Relaxed structures: InAl5As3P3

Biaxial strain was applied to InAl5As3P3 in the (0001) plane. Positive strain is tensile. Indices refer to the conventional cell of the ordered crystal (P3m1). The atoms and the rest of the lattice relaxed, so that the only stress is the imposed one.

InAl5As3P3 (P3m1), relaxed in r2SCAN+D3(BJ) (GPAW):
{"group": "P3m1", "cell": {"a": 3.974, "c": 19.524}, "sites": [["Al", "1a", 0, 0, 0.004], ["Al", "1a", 0, 0, 0.4898], ["Al", "1b", "1/3", "2/3", 0.1629], ["Al", "1c", "2/3", "1/3", 0.3309], ["Al", "1c", "2/3", "1/3", 0.8453], ["As", "1b", "1/3", "2/3", 0.5319], ["As", "1c", "2/3", "1/3", 0.2056], ["As", "1c", "2/3", "1/3", 0.721], ["In", "1b", "1/3", "2/3", 0.6656], ["P", "1a", 0, 0, 0.3686], ["P", "1a", 0, 0, 0.8827], ["P", "1b", "1/3", "2/3", 0.0418]]}

InAl5As3P3 (P3m1), -1% biaxial strain in the (0001) plane, relaxed in HSE06 (our DFT code):
{"group": "P3m1", "cell": {"a": 3.95, "c": 19.701}, "sites": [["Al", "1a", 0, 0, 0.0037], ["Al", "1a", 0, 0, 0.4892], ["Al", "1b", "1/3", "2/3", 0.1624], ["Al", "1c", "2/3", "1/3", 0.3305], ["Al", "1c", "2/3", "1/3", 0.8452], ["As", "1b", "1/3", "2/3", 0.5322], ["As", "1c", "2/3", "1/3", 0.2059], ["As", "1c", "2/3", "1/3", 0.7215], ["In", "1b", "1/3", "2/3", 0.6652], ["P", "1a", 0, 0, 0.3687], ["P", "1a", 0, 0, 0.8833], ["P", "1b", "1/3", "2/3", 0.0421]]}

InAl5As3P3 (P3m1), -1% biaxial strain in the (0001) plane, relaxed in PBEsol (our DFT code):
{"group": "P3m1", "cell": {"a": 3.944, "c": 19.67}, "sites": [["Al", "1a", 0, 0, 0.0037], ["Al", "1a", 0, 0, 0.4893], ["Al", "1b", "1/3", "2/3", 0.1624], ["Al", "1c", "2/3", "1/3", 0.3306], ["Al", "1c", "2/3", "1/3", 0.8452], ["As", "1b", "1/3", "2/3", 0.5324], ["As", "1c", "2/3", "1/3", 0.206], ["As", "1c", "2/3", "1/3", 0.7215], ["In", "1b", "1/3", "2/3", 0.665], ["P", "1a", 0, 0, 0.3688], ["P", "1a", 0, 0, 0.8832], ["P", "1b", "1/3", "2/3", 0.042]]}

InAl5As3P3 (P3m1), -1% biaxial strain in the (0001) plane, relaxed in r2SCAN (our DFT code):
{"group": "P3m1", "cell": {"a": 3.95, "c": 19.704}, "sites": [["Al", "1a", 0, 0, 0.0038], ["Al", "1a", 0, 0, 0.4893], ["Al", "1b", "1/3", "2/3", 0.1626], ["Al", "1c", "2/3", "1/3", 0.3304], ["Al", "1c", "2/3", "1/3", 0.8451], ["As", "1b", "1/3", "2/3", 0.5321], ["As", "1c", "2/3", "1/3", 0.2059], ["As", "1c", "2/3", "1/3", 0.7215], ["In", "1b", "1/3", "2/3", 0.665], ["P", "1a", 0, 0, 0.3688], ["P", "1a", 0, 0, 0.8832], ["P", "1b", "1/3", "2/3", 0.0423]]}

InAl5As3P3 (P3m1), -1% biaxial strain in the (0001) plane, relaxed in r2SCAN+D3(BJ) (GPAW):
{"group": "P3m1", "cell": {"a": 3.934, "c": 19.626}, "sites": [["Al", "1a", 0, 0, 0.0037], ["Al", "1a", 0, 0, 0.4894], ["Al", "1b", "1/3", "2/3", 0.1625], ["Al", "1c", "2/3", "1/3", 0.3305], ["Al", "1c", "2/3", "1/3", 0.845], ["As", "1b", "1/3", "2/3", 0.5323], ["As", "1c", "2/3", "1/3", 0.206], ["As", "1c", "2/3", "1/3", 0.7215], ["In", "1b", "1/3", "2/3", 0.665], ["P", "1a", 0, 0, 0.3688], ["P", "1a", 0, 0, 0.8831], ["P", "1b", "1/3", "2/3", 0.0422]]}

InAl5As3P3 (P3m1), -2% biaxial strain in the (0001) plane, relaxed in HSE06 (our DFT code):
{"group": "P3m1", "cell": {"a": 3.91, "c": 19.807}, "sites": [["Al", "1a", 0, 0, 0.0034], ["Al", "1a", 0, 0, 0.4888], ["Al", "1b", "1/3", "2/3", 0.1621], ["Al", "1c", "2/3", "1/3", 0.3301], ["Al", "1c", "2/3", "1/3", 0.8449], ["As", "1b", "1/3", "2/3", 0.5326], ["As", "1c", "2/3", "1/3", 0.2063], ["As", "1c", "2/3", "1/3", 0.722], ["In", "1b", "1/3", "2/3", 0.6646], ["P", "1a", 0, 0, 0.3691], ["P", "1a", 0, 0, 0.8837], ["P", "1b", "1/3", "2/3", 0.0425]]}

InAl5As3P3 (P3m1), -2% biaxial strain in the (0001) plane, relaxed in PBEsol (our DFT code):
{"group": "P3m1", "cell": {"a": 3.904, "c": 19.784}, "sites": [["Al", "1a", 0, 0, 0.0034], ["Al", "1a", 0, 0, 0.4889], ["Al", "1b", "1/3", "2/3", 0.162], ["Al", "1c", "2/3", "1/3", 0.3302], ["Al", "1c", "2/3", "1/3", 0.8448], ["As", "1b", "1/3", "2/3", 0.5328], ["As", "1c", "2/3", "1/3", 0.2064], ["As", "1c", "2/3", "1/3", 0.7219], ["In", "1b", "1/3", "2/3", 0.6644], ["P", "1a", 0, 0, 0.3691], ["P", "1a", 0, 0, 0.8836], ["P", "1b", "1/3", "2/3", 0.0424]]}

InAl5As3P3 (P3m1), -2% biaxial strain in the (0001) plane, relaxed in r2SCAN (our DFT code):
{"group": "P3m1", "cell": {"a": 3.91, "c": 19.808}, "sites": [["Al", "1a", 0, 0, 0.0035], ["Al", "1a", 0, 0, 0.4889], ["Al", "1b", "1/3", "2/3", 0.1623], ["Al", "1c", "2/3", "1/3", 0.3301], ["Al", "1c", "2/3", "1/3", 0.8448], ["As", "1b", "1/3", "2/3", 0.5324], ["As", "1c", "2/3", "1/3", 0.2064], ["As", "1c", "2/3", "1/3", 0.722], ["In", "1b", "1/3", "2/3", 0.6644], ["P", "1a", 0, 0, 0.3691], ["P", "1a", 0, 0, 0.8836], ["P", "1b", "1/3", "2/3", 0.0426]]}

InAl5As3P3 (P3m1), -2% biaxial strain in the (0001) plane, relaxed in r2SCAN+D3(BJ) (GPAW):
{"group": "P3m1", "cell": {"a": 3.895, "c": 19.733}, "sites": [["Al", "1a", 0, 0, 0.0034], ["Al", "1a", 0, 0, 0.4889], ["Al", "1b", "1/3", "2/3", 0.1622], ["Al", "1c", "2/3", "1/3", 0.3301], ["Al", "1c", "2/3", "1/3", 0.8447], ["As", "1b", "1/3", "2/3", 0.5326], ["As", "1c", "2/3", "1/3", 0.2064], ["As", "1c", "2/3", "1/3", 0.722], ["In", "1b", "1/3", "2/3", 0.6644], ["P", "1a", 0, 0, 0.3692], ["P", "1a", 0, 0, 0.8836], ["P", "1b", "1/3", "2/3", 0.0425]]}

InAl5As3P3 (P3m1), -3% biaxial strain in the (0001) plane, relaxed in HSE06 (our DFT code):
{"group": "P3m1", "cell": {"a": 3.87, "c": 19.916}, "sites": [["Al", "1a", 0, 0, 0.0031], ["Al", "1a", 0, 0, 0.4883], ["Al", "1b", "1/3", "2/3", 0.1617], ["Al", "1c", "2/3", "1/3", 0.3297], ["Al", "1c", "2/3", "1/3", 0.8446], ["As", "1b", "1/3", "2/3", 0.533], ["As", "1c", "2/3", "1/3", 0.2068], ["As", "1c", "2/3", "1/3", 0.7225], ["In", "1b", "1/3", "2/3", 0.664], ["P", "1a", 0, 0, 0.3694], ["P", "1a", 0, 0, 0.8841], ["P", "1b", "1/3", "2/3", 0.0429]]}

InAl5As3P3 (P3m1), -3% biaxial strain in the (0001) plane, relaxed in PBEsol (our DFT code):
{"group": "P3m1", "cell": {"a": 3.864, "c": 19.9}, "sites": [["Al", "1a", 0, 0, 0.003], ["Al", "1a", 0, 0, 0.4884], ["Al", "1b", "1/3", "2/3", 0.1616], ["Al", "1c", "2/3", "1/3", 0.3298], ["Al", "1c", "2/3", "1/3", 0.8444], ["As", "1b", "1/3", "2/3", 0.5332], ["As", "1c", "2/3", "1/3", 0.2069], ["As", "1c", "2/3", "1/3", 0.7224], ["In", "1b", "1/3", "2/3", 0.6638], ["P", "1a", 0, 0, 0.3695], ["P", "1a", 0, 0, 0.884], ["P", "1b", "1/3", "2/3", 0.0428]]}

InAl5As3P3 (P3m1), -3% biaxial strain in the (0001) plane, relaxed in r2SCAN (our DFT code):
{"group": "P3m1", "cell": {"a": 3.87, "c": 19.914}, "sites": [["Al", "1a", 0, 0, 0.0031], ["Al", "1a", 0, 0, 0.4884], ["Al", "1b", "1/3", "2/3", 0.1619], ["Al", "1c", "2/3", "1/3", 0.3297], ["Al", "1c", "2/3", "1/3", 0.8444], ["As", "1b", "1/3", "2/3", 0.5328], ["As", "1c", "2/3", "1/3", 0.2068], ["As", "1c", "2/3", "1/3", 0.7225], ["In", "1b", "1/3", "2/3", 0.6639], ["P", "1a", 0, 0, 0.3694], ["P", "1a", 0, 0, 0.8841], ["P", "1b", "1/3", "2/3", 0.043]]}

InAl5As3P3 (P3m1), -3% biaxial strain in the (0001) plane, relaxed in r2SCAN+D3(BJ) (GPAW):
{"group": "P3m1", "cell": {"a": 3.855, "c": 19.842}, "sites": [["Al", "1a", 0, 0, 0.003], ["Al", "1a", 0, 0, 0.4885], ["Al", "1b", "1/3", "2/3", 0.1618], ["Al", "1c", "2/3", "1/3", 0.3297], ["Al", "1c", "2/3", "1/3", 0.8444], ["As", "1b", "1/3", "2/3", 0.533], ["As", "1c", "2/3", "1/3", 0.2069], ["As", "1c", "2/3", "1/3", 0.7225], ["In", "1b", "1/3", "2/3", 0.6638], ["P", "1a", 0, 0, 0.3695], ["P", "1a", 0, 0, 0.884], ["P", "1b", "1/3", "2/3", 0.0429]]}

InAl5As3P3 (P3m1), -3% biaxial strain in the (0001) plane, other dimensions held, relaxed in HSE06 (our DFT code):
{"group": "P3m1", "cell": {"a": 3.87, "c": 19.599}, "sites": [["Al", "1a", 0, 0, 0.0035], ["Al", "1a", 0, 0, 0.4886], ["Al", "1b", "1/3", "2/3", 0.162], ["Al", "1c", "2/3", "1/3", 0.3301], ["Al", "1c", "2/3", "1/3", 0.8451], ["As", "1b", "1/3", "2/3", 0.5325], ["As", "1c", "2/3", "1/3", 0.2064], ["As", "1c", "2/3", "1/3", 0.7223], ["In", "1b", "1/3", "2/3", 0.6642], ["P", "1a", 0, 0, 0.3689], ["P", "1a", 0, 0, 0.8837], ["P", "1b", "1/3", "2/3", 0.0425]]}

InAl5As3P3 (P3m1), -3% biaxial strain in the (0001) plane, other dimensions held, relaxed in PBEsol (our DFT code):
{"group": "P3m1", "cell": {"a": 3.864, "c": 19.56}, "sites": [["Al", "1a", 0, 0, 0.0035], ["Al", "1a", 0, 0, 0.4887], ["Al", "1b", "1/3", "2/3", 0.162], ["Al", "1c", "2/3", "1/3", 0.3302], ["Al", "1c", "2/3", "1/3", 0.845], ["As", "1b", "1/3", "2/3", 0.5327], ["As", "1c", "2/3", "1/3", 0.2065], ["As", "1c", "2/3", "1/3", 0.7223], ["In", "1b", "1/3", "2/3", 0.6641], ["P", "1a", 0, 0, 0.369], ["P", "1a", 0, 0, 0.8836], ["P", "1b", "1/3", "2/3", 0.0424]]}

InAl5As3P3 (P3m1), -3% biaxial strain in the (0001) plane, other dimensions held, relaxed in r2SCAN (our DFT code):
{"group": "P3m1", "cell": {"a": 3.87, "c": 19.604}, "sites": [["Al", "1a", 0, 0, 0.0035], ["Al", "1a", 0, 0, 0.4887], ["Al", "1b", "1/3", "2/3", 0.1622], ["Al", "1c", "2/3", "1/3", 0.33], ["Al", "1c", "2/3", "1/3", 0.8449], ["As", "1b", "1/3", "2/3", 0.5324], ["As", "1c", "2/3", "1/3", 0.2065], ["As", "1c", "2/3", "1/3", 0.7223], ["In", "1b", "1/3", "2/3", 0.6641], ["P", "1a", 0, 0, 0.369], ["P", "1a", 0, 0, 0.8837], ["P", "1b", "1/3", "2/3", 0.0426]]}

InAl5As3P3 (P3m1), -3% biaxial strain in the (0001) plane, other dimensions held, relaxed in r2SCAN+D3(BJ) (GPAW):
{"group": "P3m1", "cell": {"a": 3.855, "c": 19.523}, "sites": [["Al", "1a", 0, 0, 0.0034], ["Al", "1a", 0, 0, 0.4888], ["Al", "1b", "1/3", "2/3", 0.1621], ["Al", "1c", "2/3", "1/3", 0.3301], ["Al", "1c", "2/3", "1/3", 0.8449], ["As", "1b", "1/3", "2/3", 0.5326], ["As", "1c", "2/3", "1/3", 0.2065], ["As", "1c", "2/3", "1/3", 0.7223], ["In", "1b", "1/3", "2/3", 0.6641], ["P", "1a", 0, 0, 0.369], ["P", "1a", 0, 0, 0.8836], ["P", "1b", "1/3", "2/3", 0.0425]]}
